Relaxed structures: Ge3C

Films of Ge3C with (11-20) faces were cut to different thicknesses. Each has the bulk's composition, and bare surfaces. The in-plane lattice was held at the bulk's, and all atoms relaxed.

The (11-20) surface of Ge3C (P-6m2), 3.6 Å film, relaxed in PBEsol (GPAW):
16
Lattice="12.3803 0 0 0 6.2365 0 0 0 14.7975" pbc="T T F"
Ge 3.888 5.197 5.79
Ge 8.493 5.197 5.79
Ge 1.797 5.197 7.114
Ge 10.583 5.197 7.114
C 0.695 0.52 7.399
Ge 4.978 0.52 7.399
Ge 7.403 0.52 7.399
C 11.685 0.52 7.399
C 0.695 3.638 7.399
Ge 4.978 3.638 7.399
Ge 7.403 3.638 7.399
C 11.685 3.638 7.399
Ge 1.797 2.079 7.683
Ge 10.583 2.079 7.683
Ge 3.888 2.079 9.008
Ge 8.493 2.079 9.008

The (11-20) surface of Ge3C (P-6m2), 5.4 Å film, relaxed in PBEsol (GPAW):
24
Lattice="12.3803 0 0 0 6.2365 0 0 0 16.595" pbc="T T F"
Ge 3.802 4.897 5.954
Ge 8.578 4.897 5.954
Ge 4.947 0.72 6.643
Ge 7.433 0.72 6.643
Ge 1.323 5.212 6.593
Ge 11.057 5.212 6.593
C 0.672 3.31 6.946
C 11.708 3.31 6.946
C 0.725 0.183 8.297
C 11.655 0.183 8.297
Ge 1.55 2.08 8.297
Ge 10.831 2.08 8.297
Ge 4.001 2.258 8.297
Ge 8.379 2.258 8.297
Ge 4.89 4.62 8.297
Ge 7.49 4.62 8.297
C 0.672 3.31 9.649
C 11.708 3.31 9.649
Ge 4.947 0.72 9.952
Ge 7.433 0.72 9.952
Ge 1.323 5.212 10.002
Ge 11.057 5.212 10.002
Ge 3.802 4.897 10.641
Ge 8.578 4.897 10.641

The (11-20) surface of Ge3C (P-6m2), 7.2 Å film, relaxed in PBEsol (GPAW):
32
Lattice="12.3803 0 0 0 6.2365 0 0 0 18.3925" pbc="T T F"
Ge 3.66 4.865 5.675
Ge 8.721 4.865 5.675
Ge 4.904 0.547 6.552
Ge 7.476 0.547 6.552
Ge 1.306 5.245 6.685
Ge 11.074 5.245 6.685
C 0.676 3.361 7.176
C 11.705 3.361 7.176
Ge 4.925 4.461 7.979
Ge 7.455 4.461 7.979
Ge 4.029 2.14 8.249
Ge 8.351 2.14 8.249
C 0.761 0.147 8.371
C 11.619 0.147 8.371
Ge 1.548 2.101 8.445
Ge 10.832 2.101 8.445
Ge 1.548 5.219 9.947
Ge 10.832 5.219 9.947
C 0.761 3.265 10.021
C 11.619 3.265 10.021
Ge 4.029 5.258 10.144
Ge 8.351 5.258 10.144
Ge 4.925 1.343 10.414
Ge 7.455 1.343 10.414
C 0.676 0.243 11.216
C 11.705 0.243 11.216
Ge 1.306 2.127 11.708
Ge 11.074 2.127 11.708
Ge 4.904 3.665 11.84
Ge 7.476 3.665 11.84
Ge 3.66 1.747 12.718
Ge 8.721 1.747 12.718

The (11-20) surface of Ge3C (P-6m2), 9.0 Å film, relaxed in PBEsol (GPAW):
40
Lattice="12.3803 0 0 0 6.2365 0 0 0 20.19" pbc="T T F"
Ge 3.601 4.784 5.679
Ge 8.779 4.784 5.679
Ge 4.893 0.493 6.418
Ge 7.487 0.493 6.418
Ge 1.312 5.243 6.798
Ge 11.069 5.243 6.798
C 0.677 3.357 7.223
C 11.704 3.357 7.223
Ge 3.995 2.129 8.047
Ge 8.386 2.129 8.047
Ge 4.92 4.433 7.955
Ge 7.46 4.433 7.955
C 0.767 0.122 8.51
C 11.614 0.122 8.51
Ge 1.543 2.091 8.467
Ge 10.838 2.091 8.467
Ge 4.964 1.277 10.095
Ge 7.416 1.277 10.095
C 0.783 3.191 10.095
C 11.597 3.191 10.095
Ge 1.527 5.238 10.095
Ge 10.853 5.238 10.095
Ge 4.021 5.275 10.095
Ge 8.359 5.275 10.095
C 0.767 0.122 11.68
C 11.614 0.122 11.68
Ge 1.543 2.091 11.723
Ge 10.838 2.091 11.723
Ge 3.995 2.129 12.143
Ge 8.386 2.129 12.143
Ge 4.92 4.433 12.235
Ge 7.46 4.433 12.235
C 0.677 3.357 12.967
C 11.704 3.357 12.967
Ge 1.312 5.243 13.392
Ge 11.069 5.243 13.392
Ge 4.893 0.493 13.772
Ge 7.487 0.493 13.772
Ge 3.601 4.784 14.511
Ge 8.779 4.784 14.511
